Relaxed structures: YB2C2

In YB2C2, one Y atom in 8 was replaced by Sr or Ta. All runs used one cell of 40 atoms, in which the atoms and the lattice relaxed.

YB2C2 (I4/mcm), relaxed in PBEsol (our DFT code):
{"group": "I4/mcm", "cell": {"a": 5.325, "c": 7.043}, "sites": [["B", "8h", 0.1363, 0.3637, 0], ["C", "8h", 0.1625, 0.3375, 0.5], ["Y", "4a", 0, 0, 0.25]]}

YB2C2 (I4/mcm), relaxed in BEEF-vdW (VASP):
{"group": "I4/mcm", "cell": {"a": 5.344, "c": 7.189}, "sites": [["B", "8h", 0.137, 0.363, 0], ["C", "8h", 0.1619, 0.3381, 0.5], ["Y", "4a", 0, 0, 0.25]]}

YB2C2 (I4/mcm), relaxed in HSE06 (our DFT code):
{"group": "I4/mcm", "cell": {"a": 5.315, "c": 7.174}, "sites": [["B", "8h", 0.1364, 0.3636, 0], ["C", "8h", 0.1625, 0.3375, 0.5], ["Y", "4a", 0, 0, 0.25]]}

YB2C2 (I4/mcm), relaxed in HISS (our DFT code):
{"group": "I4/mcm", "cell": {"a": 5.292, "c": 7.187}, "sites": [["B", "8h", 0.1363, 0.3637, 0], ["C", "8h", 0.1626, 0.3374, 0.5], ["Y", "4a", 0, 0, 0.25]]}

Sr substituting for Y in YB2C2 (I4/mcm), 1 in 8, relaxed in PBEsol (our DFT code):
{"group": "I422", "cell": {"a": 7.539, "c": 14.301}, "sites": [["B", "16k", 0.113, 0.2506, 0.374], ["B", "16k", 0.114, 0.2503, 0.8716], ["C", "16k", 0.0873, 0.252, 0.1293], ["C", "16k", 0.0879, 0.2495, 0.6261], ["Sr", "2a", 0, 0, 0], ["Y", "2b", 0, 0, 0.5], ["Y", "4c", 0, 0.5, 0], ["Y", "4d", 0, 0.5, 0.25], ["Y", "4e", 0, 0, 0.2517]]}

Sr substituting for Y in YB2C2 (I4/mcm), 1 in 8, relaxed in BEEF-vdW (VASP):
{"group": "I422", "cell": {"a": 7.568, "c": 14.608}, "sites": [["B", "16k", 0.1121, 0.2507, 0.3741], ["B", "16k", 0.1132, 0.2504, 0.8713], ["C", "16k", 0.088, 0.252, 0.1293], ["C", "16k", 0.0887, 0.2495, 0.6262], ["Sr", "2a", 0, 0, 0], ["Y", "2b", 0, 0, 0.5], ["Y", "4c", 0, 0.5, 0], ["Y", "4d", 0, 0.5, 0.25], ["Y", "4e", 0, 0, 0.2521]]}

Sr substituting for Y in YB2C2 (I4/mcm), 1 in 8, relaxed in r2SCAN (our DFT code):
{"group": "I422", "cell": {"a": 7.548, "c": 14.611}, "sites": [["B", "16k", 0.1126, 0.2507, 0.3741], ["B", "16k", 0.1136, 0.2504, 0.8715], ["C", "16k", 0.0876, 0.252, 0.1292], ["C", "16k", 0.0883, 0.2495, 0.6261], ["Sr", "2a", 0, 0, 0], ["Y", "2b", 0, 0, 0.5], ["Y", "4c", 0, 0.5, 0], ["Y", "4d", 0, 0.5, 0.25], ["Y", "4e", 0, 0, 0.2516]]}

Sr substituting for Y in YB2C2 (I4/mcm), 1 in 8, relaxed in HSE06 (our DFT code):
{"group": "I422", "cell": {"a": 7.527, "c": 14.558}, "sites": [["B", "16k", 0.1126, 0.2507, 0.3741], ["B", "16k", 0.1137, 0.2504, 0.8714], ["C", "16k", 0.0875, 0.2521, 0.1292], ["C", "16k", 0.0882, 0.2495, 0.6262], ["Sr", "2a", 0, 0, 0], ["Y", "2b", 0, 0, 0.5], ["Y", "4c", 0, 0.5, 0], ["Y", "4d", 0, 0.5, 0.25], ["Y", "4e", 0, 0, 0.2518]]}

Sr substituting for Y in YB2C2 (I4/mcm), 1 in 8, relaxed in HISS (our DFT code):
{"group": "I422", "cell": {"a": 7.494, "c": 14.583}, "sites": [["B", "16k", 0.1127, 0.2507, 0.3741], ["B", "16k", 0.1138, 0.2503, 0.8715], ["C", "16k", 0.0873, 0.2521, 0.1292], ["C", "16k", 0.0881, 0.2495, 0.6262], ["Sr", "2a", 0, 0, 0], ["Y", "2b", 0, 0, 0.5], ["Y", "4c", 0, 0.5, 0], ["Y", "4d", 0, 0.5, 0.25], ["Y", "4e", 0, 0, 0.2516]]}

Ta substituting for Y in YB2C2 (I4/mcm), 1 in 8, relaxed in PBEsol (our DFT code):
{"group": "C2", "cell": {"a": 10.63, "b": 10.63, "c": 8.703, "beta": 127.64}, "sites": [["B", "4c", 0.0532, 0.1945, 0.7413], ["B", "4c", 0.0561, 0.6936, 0.7473], ["B", "4c", 0.0584, 0.9433, 0.2526], ["B", "4c", 0.0605, 0.4431, 0.2587], ["B", "4c", 0.1881, 0.5569, 0.7413], ["B", "4c", 0.1913, 0.0578, 0.7474], ["B", "4c", 0.1942, 0.3081, 0.2526], ["B", "4c", 0.1982, 0.8083, 0.2587], ["C", "4c", 0.0416, 0.5433, 0.7438], ["C", "4c", 0.0416, 0.0448, 0.7464], ["C", "4c", 0.0456, 0.2954, 0.2562], ["C", "4c", 0.0459, 0.7941, 0.2536], ["C", "4c", 0.2022, 0.2081, 0.7438], ["C", "4c", 0.2048, 0.7066, 0.7464], ["C", "4c", 0.2077, 0.4573, 0.2536], ["C", "4c", 0.2104, 0.956, 0.2561], ["Ta", "2b", 0, 0.3758, 0.5], ["Y", "2a", 0, 0.1257, 0], ["Y", "2a", 0, 0.6257, 0], ["Y", "2b", 0, 0.8757, 0.5], ["Y", "4c", 0.2434, 0.3757, 0.9867], ["Y", "4c", 0.25, 0.1257, 0.5]]}

Ta substituting for Y in YB2C2 (I4/mcm), 1 in 8, relaxed in HSE06 (our DFT code):
{"group": "C2", "cell": {"a": 10.611, "b": 10.612, "c": 8.793, "beta": 127.1}, "sites": [["B", "4c", 0.0532, 0.1941, 0.7411], ["B", "4c", 0.0563, 0.6932, 0.7479], ["B", "4c", 0.058, 0.9429, 0.2522], ["B", "4c", 0.0605, 0.4426, 0.259], ["B", "4c", 0.188, 0.5562, 0.7412], ["B", "4c", 0.1917, 0.0571, 0.7479], ["B", "4c", 0.1941, 0.3074, 0.2522], ["B", "4c", 0.1983, 0.8077, 0.2588], ["C", "4c", 0.0417, 0.0442, 0.7464], ["C", "4c", 0.0422, 0.5429, 0.7452], ["C", "4c", 0.0452, 0.2947, 0.2551], ["C", "4c", 0.0459, 0.7937, 0.2537], ["C", "4c", 0.2031, 0.2073, 0.7451], ["C", "4c", 0.2047, 0.7061, 0.7463], ["C", "4c", 0.2078, 0.4566, 0.2538], ["C", "4c", 0.2097, 0.9556, 0.255], ["Ta", "2b", 0, 0.3752, 0.5], ["Y", "2a", 0, 0.1252, 0], ["Y", "2a", 0, 0.6251, 0], ["Y", "2b", 0, 0.8752, 0.5], ["Y", "4c", 0.2417, 0.3752, 0.9834], ["Y", "4c", 0.25, 0.6252, 0.5]]}

Ta substituting for Y in YB2C2 (I4/mcm), 1 in 8, relaxed in HISS (our DFT code):
{"group": "C2", "cell": {"a": 10.566, "b": 10.566, "c": 8.786, "beta": 126.96}, "sites": [["B", "4c", 0.0534, 0.1946, 0.7413], ["B", "4c", 0.0564, 0.6937, 0.7481], ["B", "4c", 0.058, 0.9434, 0.252], ["B", "4c", 0.0605, 0.443, 0.2588], ["B", "4c", 0.1879, 0.5568, 0.7412], ["B", "4c", 0.1917, 0.0577, 0.7481], ["B", "4c", 0.194, 0.3081, 0.2521], ["B", "4c", 0.1981, 0.8084, 0.2586], ["C", "4c", 0.0417, 0.0447, 0.7465], ["C", "4c", 0.0421, 0.5434, 0.7453], ["C", "4c", 0.0451, 0.2951, 0.2549], ["C", "4c", 0.0457, 0.7942, 0.2535], ["C", "4c", 0.2034, 0.208, 0.7456], ["C", "4c", 0.2048, 0.7067, 0.7465], ["C", "4c", 0.2078, 0.4572, 0.2536], ["C", "4c", 0.2097, 0.9562, 0.2547], ["Ta", "2b", 0, 0.376, 0.5], ["Y", "2a", 0, 0.1257, 0], ["Y", "2a", 0, 0.6257, 0], ["Y", "2b", 0, 0.8757, 0.5], ["Y", "4c", 0.2415, 0.3757, 0.9831], ["Y", "4c", 0.25, 0.6257, 0.4999]]}
